Computed properties of Nb2AgF12 (P-1)

Nb2AgF12 was modelled from Ta2AgF12 (P-1) by replacing Ta by Nb.

Structure relaxed by r2SCAN+D3(BJ) in the program VASP. Relaxed separately: rev-vdW-DF2 (VASP).

Computing times, on virtual CPUs of a shared Intel Xeon server
Method | k-points | One run
r2SCAN+D3(BJ) (VASP) | 7×7×4 | not given
r2SCAN+D3(BJ) (GPAW) | 7×7×4 | 12 min on 8 CPUs
rev-vdW-DF2 (VASP) | 7×7×4 | not given
One run is the wall time to compute the 15-atom cell from scratch, at fixed geometry with those k-points, plus any analysis of its bands, orbitals and charges, which differs between methods.

The density of states is a broadened average over interpolated bands, and can be 20% or more from the value at the Fermi level itself. The k-mesh alone can make changes of about 3% in the density of states, so its trend here is hardly resolved.

Property | r2SCAN+D3(BJ) | rev-vdW-DF2
Formation energy (eV/atom) | −2.913 | −2.781
Volume per atom (Å³) | 14.03 | 14.61
Density of states within 0.4 eV of E_F (states/eV per atom) | 0.19 | 0.21

It has no band gap in r2SCAN+D3(BJ), and the states at the Fermi level are mainly Ag d and F p. The hybrid HSE06+D3(BJ) in the program VASP has no result, as it failed a test of convergence.

The crystal is triclinic (P-1). Its primitive cell in POSCAR format:
Nb2AgF12
1.0
4.9825 -0.0432 0.0267
2.362 4.9014 -0.0421
0.2538 2.2593 8.5558
F Ag Nb
12 1 2
Direct
0.1716 0.2453 0.2743
0.8284 0.7547 0.7257
0.1996 0.2771 0.9229
0.8004 0.7229 0.0771
0.1822 0.2796 0.6229
0.8178 0.7204 0.3771
0.2841 0.7407 0.8644
0.7159 0.2593 0.1356
0.2931 0.7509 0.5454
0.7069 0.2491 0.4546
0.3529 0.6907 0.2259
0.6471 0.3093 0.7741
0 0 0
0.2309 0.5253 0.7203
0.7691 0.4747 0.2797